Relaxed structures: BaBiO3

The amount of N in BaBiO3 was varied, by putting it in place of one O atom (3-fold site) in cells of 20 and 10 atoms. In each cell the atoms and the lattice relaxed.

BaBiO3 (C2/m), relaxed in AM05 (SIESTA):
{"group": "C2/m", "cell": {"a": 10.688, "b": 6.163, "c": 6.25, "beta": 125.17}, "sites": [["Ba", "4i", 0.2486, 0, 0.7379], ["Bi", "2a", 0, 0, 0], ["Bi", "2d", 0, 0.5, 0.5], ["O", "4i", 0.2422, 0.5, 0.8277], ["O", "8j", 0.0499, 0.254, 0.3087]]}

N substituting for O (3-fold site) in BaBiO3 (C2/m), 8.33% N, relaxed in r2SCAN (VASP):
20
Lattice="0 0 -6.1475 -4.3132 3.0877 3.0738 8.5748 6.237 0" pbc="T T T"
O -0.245 1.61 -4.584
O 3.965 4.639 -4.618
O 2.164 2.776 -3.074
Bi -0.005 3.107 -3.074
O -2.115 3.476 -3.074
Ba 2.108 6.188 -3.074
Ba 6.424 6.292 -3.074
Bi 4.255 9.293 -3.074
O -0.245 1.61 -1.564
O 0.221 4.629 -1.55
O 3.965 4.639 -1.529
O 4.596 7.72 -1.508
Ba -2.142 3.08 0
Ba 2.136 3.118 0
O 6.309 5.825 0
Bi 0.039 6.223 0
Bi 4.213 6.208 0
N 2.133 6.67 0
O 4.596 7.72 1.508
O 0.221 4.629 1.55

N substituting for O (3-fold site) in BaBiO3 (C2/m), 8.33% N, relaxed in PBEsol (VASP):
20
Lattice="0 0 -6.1182 -4.29 3.079 3.0591 8.5244 6.2135 0" pbc="T T T"
O -0.288 1.588 -4.577
O 3.888 4.618 -4.591
O 2.173 2.697 -3.059
Bi -0.002 3.095 -3.059
O -2.118 3.511 -3.059
Ba 2.095 6.163 -3.059
Ba 6.388 6.296 -3.059
Bi 4.222 9.263 -3.059
O -0.288 1.588 -1.541
O 0.276 4.623 -1.533
O 3.888 4.618 -1.527
O 4.6 7.699 -1.505
Ba -2.132 3.052 0
Ba 2.119 3.109 0
O 6.285 5.766 0
Bi 0.038 6.198 0
Bi 4.183 6.185 0
N 2.114 6.717 0
O 0.276 4.623 1.533
O 4.6 7.699 1.505

N substituting for O (3-fold site) in BaBiO3 (C2/m), 8.33% N, relaxed in AM05 (SIESTA):
20
Lattice="0 0 -6.1614 -4.3416 3.1206 3.0807 8.6205 6.2883 0" pbc="T T T"
O -0.338 1.602 -4.625
O 3.843 4.67 -4.623
O 2.209 2.649 -3.081
Bi 0.002 3.138 -3.081
O -2.157 3.588 -3.081
Ba 2.116 6.224 -3.081
Ba 6.474 6.433 -3.081
Bi 4.262 9.378 -3.081
O -0.338 1.602 -1.537
O 0.353 4.689 -1.536
O 3.843 4.67 -1.539
O 4.704 7.801 -1.518
Ba -2.156 3.072 0
Ba 2.124 3.136 0
O 6.366 5.785 0
Bi 0.029 6.28 0
Bi 4.232 6.257 0
N 2.132 6.89 0
O 0.353 4.689 1.536
O 4.704 7.801 1.518

N substituting for O (3-fold site) in BaBiO3 (C2/m), 16.7% N, relaxed in PBEsol (VASP):
10
Lattice="-4.2288 -3.1071 -3.05 -4.2288 -3.1071 3.05 -4.2526 3.0744 3.05" pbc="T T T"
O -4.528 -1.594 -1.526
Ba -6.349 -3.064 0
O -2.119 -0.376 0
Bi -8.423 -0.045 0
Bi -4.299 -0.029 0
O -8.182 -1.608 1.526
O -4.528 -1.594 1.526
O -3.953 1.499 1.524
N -10.592 -2.653 3.05
Ba -6.361 -0.037 3.05

N substituting for O (3-fold site) in BaBiO3 (C2/m), 16.7% N, relaxed in AM05 (SIESTA):
10
Lattice="-4.2817 -3.1567 -3.0758 -4.2817 -3.1567 3.0758 -4.3059 3.1236 3.0758" pbc="T T T"
O -4.668 -1.618 -1.544
Ba -6.429 -3.08 0
O -2.145 -0.471 0
Bi -8.539 -0.046 0
Bi -4.343 -0.03 0
O -8.201 -1.632 1.544
O -4.668 -1.618 1.544
O -3.92 1.525 1.532
N -10.725 -2.621 3.076
Ba -6.441 -0.062 3.076
